Relaxed structures: Ge2Si3C5

One point defect at a time was put into Ge2Si3C5: Si vacancy (site 1 of 3); C-on-Ge antisite (next to 2 C). The perfect cell has 50 atoms. Its lattice was held, and the atoms relaxed.

Ge2Si3C5 (Imm2), relaxed in r2SCAN:
{"group": "Imm2", "cell": {"a": 2.907, "b": 2.941, "c": 29.351}, "sites": [["C", "2a", 0, 0, 0.0573], ["C", "2a", 0, 0, 0.3447], ["C", "2a", 0, 0, 0.4974], ["C", "2a", 0, 0, 0.9206], ["C", "2b", 0, 0.5, 0.0268], ["Ge", "2a", 0, 0, 0.6661], ["Ge", "2b", 0, 0.5, 0.3009], ["Si", "2b", 0, 0.5, 0.4582], ["Si", "2b", 0, 0.5, 0.5961], ["Si", "2b", 0, 0.5, 0.8819]]}

Ge2Si3C5 (Imm2), relaxed in PBEsol:
{"group": "Imm2", "cell": {"a": 2.897, "b": 2.92, "c": 28.751}, "sites": [["C", "2a", 0, 0, 0.0588], ["C", "2a", 0, 0, 0.3415], ["C", "2a", 0, 0, 0.4987], ["C", "2a", 0, 0, 0.9196], ["C", "2b", 0, 0.5, 0.0283], ["Ge", "2a", 0, 0, 0.6715], ["Ge", "2b", 0, 0.5, 0.2949], ["Si", "2b", 0, 0.5, 0.4582], ["Si", "2b", 0, 0.5, 0.599], ["Si", "2b", 0, 0.5, 0.8796]]}

A neutral Si vacancy (site 1 of 3) in Ge2Si3C5 (Imm2), 50-atom cell, relaxed in r2SCAN:
49
Lattice="-2.9413 -5.8146 0 5.8826 -2.9073 0 -1.4706 4.361 14.6754" pbc="T T T"
C -1.47 -5.818 0.811
C 1.474 -5.818 0.804
C -1.471 -2.907 0.81
C 1.467 -2.904 0.804
C 4.412 -2.904 0.811
C 0.008 -5.819 1.704
C 2.949 -5.815 1.698
C -0.008 -2.907 1.698
C 2.933 -2.903 1.704
C 0 0 1.707
Si 2.953 -7.267 2.844
Si -0.004 -4.362 2.843
Si 2.946 -4.36 2.843
Si -0.012 -1.455 2.844
Si 2.941 -1.454 2.849
Ge -1.469 -4.358 4.893
Ge 1.471 -4.361 4.882
Ge -1.473 -1.457 4.893
Ge 1.46 -1.455 4.876
Ge 4.423 -1.452 4.876
Ge -1.471 -2.907 8.812
Ge 1.433 -2.635 8.84
Ge 4.45 -0.272 8.84
Ge -1.407 0.033 8.798
Ge 1.407 -0.033 8.798
C 2.934 -3.029 9.865
C 2.948 0.121 9.865
C -2.941 -2.921 10.124
C -0.001 -2.894 10.124
C 0 0 10.138
Si -0.002 -4.388 11.175
Si 0.08 -1.454 11.219
Si -2.94 -1.426 11.175
Si -0.08 1.454 11.219
C 1.471 -4.361 12.322
C -1.452 -1.445 12.336
C 1.452 1.445 12.336
C 1.477 -1.454 12.431
C -1.477 1.454 12.431
Si -1.471 -2.907 13.443
Si 1.49 -2.919 13.457
Si -1.487 -0.008 13.465
Si 1.487 0.008 13.465
Si -1.49 2.919 13.457
C -0.001 -2.91 14.612
C -2.942 -0.034 14.628
C 0 0 14.621
C 2.942 0.034 14.628
C 0.001 2.91 14.612

A neutral Si vacancy (site 1 of 3) in Ge2Si3C5 (Imm2), 50-atom cell, relaxed in PBEsol:
49
Lattice="-2.9201 -5.7945 0 5.8401 -2.8972 0 -1.46 4.3459 14.3757" pbc="T T T"
C -1.461 -5.802 0.833
C 1.461 -5.796 0.823
C -1.46 -2.897 0.83
C 1.46 -2.895 0.823
C 4.381 -2.89 0.833
C 0.007 -5.801 1.707
C 2.929 -5.794 1.7
C -0.009 -2.898 1.7
C 2.913 -2.891 1.707
C 0 0 1.711
Si -2.901 -4.344 2.863
Si -0.011 -4.348 2.863
Si 2.931 -4.344 2.863
Si -0.02 -1.45 2.863
Si 2.92 -1.449 2.87
Ge 1.46 -4.346 4.927
Ge 1.444 -1.453 4.918
Ge 4.396 -1.444 4.918
Ge -1.462 -4.346 4.95
Ge -1.458 -1.449 4.95
Ge -1.46 -2.897 8.51
Ge 1.419 -2.612 8.509
Ge 4.421 -0.285 8.509
Ge -1.384 -0.014 8.47
Ge 1.384 0.014 8.47
C 2.915 -2.983 9.571
C 2.926 0.085 9.571
C -2.929 -2.895 9.828
C 0.009 -2.9 9.828
C 0 0 9.847
Si -0.012 -4.397 10.883
Si 0.125 -1.456 10.927
Si -2.908 -1.397 10.883
Si -0.125 1.456 10.927
C 1.46 -4.346 12.038
C -1.413 -1.439 12.045
C 1.413 1.439 12.045
C 1.551 -1.45 12.129
C -1.551 1.45 12.129
Si -1.46 -2.897 13.158
Si 1.485 -2.909 13.178
Si -1.477 -0.008 13.183
Si 1.477 0.008 13.183
Si -1.485 2.909 13.178
C -0.001 -2.895 14.342
C 0.001 2.895 14.342
C -2.919 -0.042 14.364
C 0 0 14.351
C 2.919 0.042 14.364

A neutral C-on-Ge antisite (next to 2 C) in Ge2Si3C5 (Imm2), 50-atom cell, relaxed in r2SCAN:
50
Lattice="-2.9413 -5.8146 0 5.8826 -2.9073 0 -1.4706 4.361 14.6754" pbc="T T T"
C -1.471 -5.812 0.784
C 1.471 -5.815 0.781
C -1.47 -2.91 0.784
C 1.472 -2.907 0.778
C 4.41 -2.907 0.778
C 0.003 -5.814 1.674
C 2.938 -5.816 1.674
C 0.003 -2.908 1.672
C 2.941 -2.907 1.667
C -0.003 0 1.672
Si 2.93 -7.269 2.823
Si 0.012 -4.36 2.823
Si 2.937 -4.36 2.818
Si 0 -1.454 2.819
Si 2.946 -1.455 2.818
Ge -1.471 -4.361 4.838
Ge -1.476 -1.45 4.839
Ge 1.476 -1.457 4.839
Ge 1.479 -4.342 4.856
Ge 4.403 -1.473 4.856
Ge -1.518 -2.953 8.727
Ge 1.44 -2.769 8.708
Ge -1.44 -0.138 8.708
Ge 1.518 0.045 8.727
C 4.412 0 9.84
C -3.117 -2.919 10.088
C -0.06 -2.909 10.083
C 2.941 -2.907 10.051
C 0.06 0.002 10.083
C 3.117 0.011 10.088
Si 0.006 -4.281 11.227
Si 0 -1.454 11.16
Si 2.948 -1.526 11.217
Si -2.948 -1.381 11.217
Si -0.006 1.373 11.227
C 1.47 -4.35 12.345
C -1.472 -1.454 12.318
C 1.472 -1.454 12.318
C -1.47 1.443 12.345
C 1.471 1.454 12.326
Si -1.472 -2.9 13.444
Si 1.472 -0.007 13.444
Si 1.474 -2.898 13.457
Si -1.474 -0.009 13.457
Si -1.471 2.907 13.451
C -0.002 -2.899 14.583
C -2.941 0 14.593
C 0.002 -0.008 14.583
C 2.941 0.001 14.584
C 0 2.906 14.584

A neutral C-on-Ge antisite (next to 2 C) in Ge2Si3C5 (Imm2), 50-atom cell, relaxed in PBEsol:
50
Lattice="-2.9201 -5.7945 0 5.8401 -2.8972 0 -1.46 4.3459 14.3757" pbc="T T T"
C -1.461 -5.792 0.804
C 1.46 -5.794 0.801
C -1.459 -2.9 0.804
C 1.461 -2.897 0.799
C 4.379 -2.897 0.799
C 0.003 -5.794 1.677
C 2.917 -5.795 1.677
C 0.003 -2.898 1.675
C 2.92 -2.897 1.671
C -0.003 0.001 1.675
Si 2.907 -7.243 2.842
Si 0.013 -4.346 2.842
Si 2.915 -4.345 2.837
Si 0 -1.449 2.837
Si 2.925 -1.449 2.837
Ge -1.46 -4.346 4.876
Ge 1.469 -4.317 4.899
Ge 1.464 -1.455 4.878
Ge 4.371 -1.477 4.899
Ge -1.464 -1.442 4.878
Ge -1.508 -2.94 8.422
Ge 1.426 -2.749 8.412
Ge -1.426 -0.148 8.412
Ge 1.508 0.043 8.422
C 4.38 0 9.535
C 2.92 -2.897 9.748
C -3.08 -2.908 9.782
C -0.063 -2.9 9.783
C 0.063 0.003 9.783
C 3.08 0.011 9.782
Si 0.003 -4.27 10.934
Si 2.922 -1.518 10.921
Si -2.922 -1.379 10.921
Si 0 -1.449 10.869
Si -0.003 1.373 10.934
C -1.459 -1.448 12.033
C 1.459 -1.449 12.033
C 1.46 1.449 12.044
C 1.461 -4.338 12.054
C -1.461 1.441 12.054
Si -1.461 -2.89 13.165
Si 1.463 -2.89 13.174
Si -1.463 -0.007 13.174
Si 1.461 -0.008 13.165
Si -1.46 2.897 13.17
C -0.002 -2.891 14.317
C -2.92 0 14.326
C 0.002 -0.006 14.317
C 2.92 0.001 14.318
C 0 2.897 14.318
